Tetragonal HfZr2NbO8 from first principles

This crystal was modelled from HfZr2TiO8 (I-4; itself made from Zr3TiO8 by substitution) by replacing Ti by Nb.

How was it computed?
PBEsol: plane-wave DFT (VASP), gave the structure
MACE-MPA-0: machine-learned potential, relaxed for itself

Computing times, on virtual CPUs of a shared server
Method | k-points | One run
PBEsol (VASP) | 9×9×9 | 2.8 min on 6 CPUs
MACE-MPA-0 | n/a | under 1 s on 1 CPU
One run is the wall time to compute the 12-atom cell from scratch, at fixed geometry with those k-points, plus any analysis of its bands, orbitals and charges, which differs between methods.

The density of states is a broadened average over interpolated bands, and can be 20% or more from the value at the Fermi level itself. The orbitals' densities at the program's own Fermi level add up to more than the PBEsol density of states. Two such values in three are over 10% too low, and some by half.

Where are the atoms?
The crystal is tetragonal (I-4). Its primitive cell in POSCAR format:
HfZr2NbO8
1.0
-2.5235 2.5235 5.1333
2.5235 -2.5235 5.1333
2.5235 2.5235 -5.1333
O Nb Zr Hf
8 1 2 1
Direct
0.5872 0.1185 0.0047
0.1138 0.5825 0.9953
0.8815 0.8862 0.4687
0.4175 0.4128 0.5313
0.3366 0.8604 0.9984
0.8619 0.3382 0.0016
0.1396 0.1381 0.4763
0.6618 0.6634 0.5237
0 0 0
0.25 0.75 0.5
0.5 0.5 0
0.75 0.25 0.5

What does the calculation predict?
Property | PBEsol | MACE-MPA-0
Formation energy (eV/atom) | −3.283 | −3.303
Volume per atom (Å³) | 10.90 | 11.51
Density of states within 0.4 eV of E_F (states/eV per atom) | 0.33 | n/a

It has no band gap in PBEsol, and the states at the Fermi level are mainly Nb d.

What is known of its stability?
At 0 K, MACE-MPA-0 finds it unstable against strain.